Relaxed structures: Ga3P2As

In Ga3P2As, every Ga atom was replaced by Al or In. Each began in the structure of Ga3P2As, and the atoms and the lattice relaxed within its symmetry.

Al3P2As (P3m1), held on the lattice of Ga3P2As, relaxed in PBEsol (VASP):
{"group": "P3m1", "cell": {"a": 3.896, "c": 9.544}, "sites": [["Al", "1a", 0, 0, 0.9932], ["Al", "1b", "1/3", "2/3", 0.3401], ["Al", "1c", "2/3", "1/3", 0.6667], ["As", "1b", "1/3", "2/3", 0.0844], ["P", "1a", 0, 0, 0.7462], ["P", "1c", "2/3", "1/3", 0.4194]]}
